Relaxed structures: W2Ta

In W2Ta, one Ta atom in 9 was replaced by Nb or Re. All runs used one cell of 27 atoms, in which the atoms and the lattice relaxed.

W2Ta (P-3m1), relaxed in LAK (VASP):
{"group": "P-3m1", "cell": {"a": 4.574, "c": 2.835}, "sites": [["Ta", "1b", 0, 0, 0.5], ["W", "2d", "1/3", "2/3", 0.1558]]}

Nb substituting for Ta in W2Ta (P-3m1), 1 in 9, relaxed in PBE (VASP):
{"group": "R-3m", "cell": {"a": 13.65, "c": 8.395}, "sites": [["Nb", "3a", 0, 0, 0], ["Ta", "6c", 0, 0, 0.3325], ["Ta", "18f", 0, 0.3332, 0], ["W", "18h", 0.1107, 0.5554, 0.8864], ["W", "18h", 0.111, 0.222, 0.8862], ["W", "18h", 0.111, 0.2221, 0.5529]]}

Re substituting for Ta in W2Ta (P-3m1), 1 in 9, relaxed in PBE (VASP):
{"group": "R-3m", "cell": {"a": 13.629, "c": 8.359}, "sites": [["Re", "3a", 0, 0, 0], ["Ta", "6c", 0, 0, 0.3295], ["Ta", "18f", 0, 0.3332, 0], ["W", "18h", 0.1102, 0.2205, 0.8874], ["W", "18h", 0.1109, 0.2218, 0.5535], ["W", "18h", 0.111, 0.222, 0.2193]]}

Re substituting for Ta in W2Ta (P-3m1), 1 in 9, relaxed in LAK (VASP):
{"group": "R-3m", "cell": {"a": 13.737, "c": 8.437}, "sites": [["Re", "3a", 0, 0, 0], ["Ta", "6c", 0, 0, 0.3283], ["Ta", "18f", 0, 0.3332, 0], ["W", "18h", 0.1098, 0.2196, 0.8866], ["W", "18h", 0.1109, 0.2217, 0.5524], ["W", "18h", 0.1111, 0.5555, 0.8849]]}
